Relaxed structures: InGa3Sb2As2

A uniaxial stress strained InGa3Sb2As2 along [1-100]. Positive strain is tensile. Indices refer to the conventional cell of the ordered crystal (P3m1). The atoms and the rest of the lattice relaxed, so that the only stress is the imposed one.

InGa3Sb2As2 (P3m1), relaxed in SG4 (VASP):
{"group": "P3m1", "cell": {"a": 4.213, "c": 13.98}, "sites": [["As", "1b", "1/3", "2/3", 0.2055], ["As", "1c", "2/3", "1/3", 0.4341], ["Ga", "1b", "1/3", "2/3", 0.4852], ["Ga", "1c", "2/3", "1/3", 0.257], ["Ga", "1c", "2/3", "1/3", 0.7422], ["In", "1b", "1/3", "2/3", 0.0183], ["Sb", "1b", "1/3", "2/3", 0.6757], ["Sb", "1c", "2/3", "1/3", 0.93]]}

InGa3Sb2As2 (P3m1), +1.2% uniaxial strain along [1-100], relaxed in r2SCAN (VASP):
{"group": "Cm", "cell": {"a": 7.426, "b": 4.219, "c": 14.03, "beta": 90.02}, "sites": [["As", "2a", 0.1648, 0.5, 0.2045], ["As", "2a", 0.3352, 0, 0.4339], ["Ga", "2a", 0.1676, 0.5, 0.4861], ["Ga", "2a", 0.3325, 0, 0.2569], ["Ga", "2a", 0.3336, 0, 0.7424], ["In", "2a", 0.1659, 0.5, 0.0169], ["Sb", "2a", 0.1651, 0.5, 0.6767], ["Sb", "2a", 0.3353, 0, 0.9307]]}

InGa3Sb2As2 (P3m1), +1.2% uniaxial strain along [1-100], relaxed in PBEsol (VASP):
{"group": "Cm", "cell": {"a": 7.4, "b": 4.206, "c": 13.98, "beta": 90.0}, "sites": [["As", "2a", 0.1646, 0.5, 0.7949], ["As", "2a", 0.3353, 0, 0.5658], ["Ga", "2a", 0.1676, 0.5, 0.5146], ["Ga", "2a", 0.3324, 0, 0.7434], ["Ga", "2a", 0.3331, 0, 0.2577], ["In", "2a", 0.1667, 0.5, 0.9826], ["Sb", "2a", 0.1647, 0.5, 0.3237], ["Sb", "2a", 0.3356, 0, 0.0694]]}

InGa3Sb2As2 (P3m1), +1.2% uniaxial strain along [1-100], relaxed in SG4 (VASP):
{"group": "Cm", "cell": {"a": 7.384, "b": 4.197, "c": 13.956, "beta": 90.0}, "sites": [["As", "2a", 0.1644, 0.5, 0.7944], ["As", "2a", 0.3356, 0, 0.5657], ["Ga", "2a", 0.1678, 0.5, 0.5149], ["Ga", "2a", 0.3322, 0, 0.7433], ["Ga", "2a", 0.3329, 0, 0.2579], ["In", "2a", 0.1669, 0.5, 0.982], ["Sb", "2a", 0.1644, 0.5, 0.324], ["Sb", "2a", 0.3358, 0, 0.0697]]}

InGa3Sb2As2 (P3m1), +2.4% uniaxial strain along [1-100], relaxed in r2SCAN (VASP):
{"group": "Cm", "cell": {"a": 7.514, "b": 4.204, "c": 14.005, "beta": 90.02}, "sites": [["As", "2a", 0.1628, 0.5, 0.2045], ["As", "2a", 0.3369, 0, 0.4341], ["Ga", "2a", 0.1686, 0.5, 0.486], ["Ga", "2a", 0.3312, 0, 0.2567], ["Ga", "2a", 0.3333, 0, 0.7423], ["In", "2a", 0.1662, 0.5, 0.0165], ["Sb", "2a", 0.1632, 0.5, 0.6769], ["Sb", "2a", 0.3378, 0, 0.931]]}

InGa3Sb2As2 (P3m1), +2.4% uniaxial strain along [1-100], relaxed in PBEsol (VASP):
{"group": "Cm", "cell": {"a": 7.487, "b": 4.19, "c": 13.951, "beta": 90.02}, "sites": [["As", "2a", 0.1626, 0.5, 0.205], ["As", "2a", 0.3372, 0, 0.4343], ["Ga", "2a", 0.1686, 0.5, 0.4855], ["Ga", "2a", 0.3313, 0, 0.2564], ["Ga", "2a", 0.3335, 0, 0.7422], ["In", "2a", 0.166, 0.5, 0.0168], ["Sb", "2a", 0.1633, 0.5, 0.6767], ["Sb", "2a", 0.3374, 0, 0.931]]}

InGa3Sb2As2 (P3m1), +2.4% uniaxial strain along [1-100], relaxed in SG4 (VASP):
{"group": "Cm", "cell": {"a": 7.472, "b": 4.18, "c": 13.923, "beta": 90.01}, "sites": [["As", "2a", 0.1621, 0.5, 0.2056], ["As", "2a", 0.3376, 0, 0.4344], ["Ga", "2a", 0.1689, 0.5, 0.4851], ["Ga", "2a", 0.331, 0, 0.2566], ["Ga", "2a", 0.3331, 0, 0.7419], ["In", "2a", 0.1664, 0.5, 0.0174], ["Sb", "2a", 0.1628, 0.5, 0.6764], ["Sb", "2a", 0.338, 0, 0.9307]]}

InGa3Sb2As2 (P3m1), +3.6% uniaxial strain along [1-100], relaxed in r2SCAN (VASP):
{"group": "Cm", "cell": {"a": 7.602, "b": 4.186, "c": 13.983, "beta": 90.06}, "sites": [["As", "2a", 0.1609, 0.5, 0.2045], ["As", "2a", 0.3385, 0, 0.4342], ["Ga", "2a", 0.1698, 0.5, 0.4859], ["Ga", "2a", 0.33, 0, 0.2566], ["Ga", "2a", 0.3341, 0, 0.7422], ["In", "2a", 0.1651, 0.5, 0.0162], ["Sb", "2a", 0.1622, 0.5, 0.6772], ["Sb", "2a", 0.3395, 0, 0.9313]]}

InGa3Sb2As2 (P3m1), +3.6% uniaxial strain along [1-100], relaxed in PBEsol (VASP):
{"group": "Cm", "cell": {"a": 7.575, "b": 4.166, "c": 13.932, "beta": 90.07}, "sites": [["As", "2a", 0.1601, 0.5, 0.2052], ["As", "2a", 0.3392, 0, 0.4344], ["Ga", "2a", 0.1698, 0.5, 0.4853], ["Ga", "2a", 0.3299, 0, 0.2563], ["Ga", "2a", 0.3343, 0, 0.742], ["In", "2a", 0.165, 0.5, 0.0168], ["Sb", "2a", 0.1619, 0.5, 0.6769], ["Sb", "2a", 0.3399, 0, 0.9312]]}

InGa3Sb2As2 (P3m1), +3.6% uniaxial strain along [1-100], relaxed in SG4 (VASP):
{"group": "Cm", "cell": {"a": 7.559, "b": 4.155, "c": 13.902, "beta": 90.07}, "sites": [["As", "2a", 0.1597, 0.5, 0.2058], ["As", "2a", 0.3397, 0, 0.4345], ["Ga", "2a", 0.17, 0.5, 0.4849], ["Ga", "2a", 0.3297, 0, 0.2564], ["Ga", "2a", 0.3337, 0, 0.7417], ["In", "2a", 0.1655, 0.5, 0.0173], ["Sb", "2a", 0.1612, 0.5, 0.6765], ["Sb", "2a", 0.3406, 0, 0.9308]]}

InGa3Sb2As2 (P3m1), +3.6% uniaxial strain along [1-100], other dimensions held, relaxed in r2SCAN (VASP):
{"group": "Cm", "cell": {"a": 7.602, "b": 4.237, "c": 14.054, "beta": 90.0}, "sites": [["As", "2a", 0.1626, 0.5, 0.7957], ["As", "2a", 0.3371, 0, 0.5659], ["Ga", "2a", 0.1691, 0.5, 0.5142], ["Ga", "2a", 0.3308, 0, 0.7433], ["Ga", "2a", 0.3336, 0, 0.2577], ["In", "2a", 0.1656, 0.5, 0.9841], ["Sb", "2a", 0.1632, 0.5, 0.3226], ["Sb", "2a", 0.338, 0, 0.0684]]}

InGa3Sb2As2 (P3m1), +3.6% uniaxial strain along [1-100], other dimensions held, relaxed in PBEsol (VASP):
{"group": "Cm", "cell": {"a": 7.575, "b": 4.222, "c": 14.005, "beta": 90.0}, "sites": [["As", "2a", 0.162, 0.5, 0.7952], ["As", "2a", 0.3374, 0, 0.5657], ["Ga", "2a", 0.1689, 0.5, 0.5145], ["Ga", "2a", 0.3306, 0, 0.7437], ["Ga", "2a", 0.3339, 0, 0.2578], ["In", "2a", 0.1658, 0.5, 0.9837], ["Sb", "2a", 0.1633, 0.5, 0.3228], ["Sb", "2a", 0.3381, 0, 0.0685]]}

InGa3Sb2As2 (P3m1), +3.6% uniaxial strain along [1-100], other dimensions held, relaxed in SG4 (VASP):
{"group": "Cm", "cell": {"a": 7.559, "b": 4.213, "c": 13.981, "beta": 90.0}, "sites": [["As", "2a", 0.1618, 0.5, 0.7947], ["As", "2a", 0.3377, 0, 0.5656], ["Ga", "2a", 0.1691, 0.5, 0.5148], ["Ga", "2a", 0.3306, 0, 0.7436], ["Ga", "2a", 0.3337, 0, 0.2581], ["In", "2a", 0.1658, 0.5, 0.9833], ["Sb", "2a", 0.163, 0.5, 0.3231], ["Sb", "2a", 0.3383, 0, 0.0688]]}
